Relaxed structures: Pb3S2I2

Superlattices of Pb3S2I2 and Pb3Se2I2 were built with (100) interfaces. Each has n planes of S and then n of Se, and n was varied. Indices refer to the conventional cell of the ordered crystal (C2/m). Each stands free: its atoms and lattice relaxed, so the two kinds of layer share one in-plane lattice. The two pure crystals are given unstrained, in the same structure.

Pb3S2I2 (C2/m), relaxed in PBEsol (VASP):
{"group": "C2/m", "cell": {"a": 13.869, "b": 4.226, "c": 8.163, "beta": 98.9}, "sites": [["I", "4i", 0.1165, 0, 0.3702], ["Pb", "2a", 0, 0, 0], ["Pb", "4i", 0.2376, 0, 0.7817], ["S", "4i", 0.1341, 0.5, 0.9239]]}

Pb3SeSI2 (Cm), 1 + 1 superlattice, relaxed in PBEsol (VASP):
{"group": "Cm", "cell": {"a": 14.131, "b": 4.287, "c": 8.087, "beta": 98.8}, "sites": [["I", "2a", 0.1204, 0, 0.3737], ["I", "2a", 0.3865, 0.5, 0.6294], ["Pb", "2a", 0.2435, 0, 0.7781], ["Pb", "2a", 0.2614, 0.5, 0.2196], ["Pb", "2a", 0.4953, 0.5, 0.0065], ["S", "2a", 0.3644, 0, 0.0815], ["Se", "2a", 0.1284, 0.5, 0.9112]]}

Pb3SeSI2 (P2/m), 2 + 2 superlattice, relaxed in PBEsol (VASP):
{"group": "P2/m", "cell": {"a": 8.127, "b": 4.286, "c": 14.129, "beta": 99.23}, "sites": [["I", "2m", 0.3755, 0, 0.1114], ["I", "2n", 0.3657, 0.5, 0.6251], ["Pb", "1a", 0, 0, 0], ["Pb", "1f", 0, 0.5, 0.5], ["Pb", "2m", 0.2125, 0, 0.7663], ["Pb", "2n", 0.228, 0.5, 0.2534], ["S", "2n", 0.0744, 0.5, 0.8688], ["Se", "2m", 0.0951, 0, 0.3677]]}

Pb3Se2I2 (C2/m), relaxed in PBEsol (VASP):
{"group": "C2/m", "cell": {"a": 14.349, "b": 4.35, "c": 8.029, "beta": 98.79}, "sites": [["I", "4i", 0.1173, 0, 0.3741], ["Pb", "2a", 0, 0, 0], ["Pb", "4i", 0.2442, 0, 0.7767], ["Se", "4i", 0.1301, 0.5, 0.9053]]}
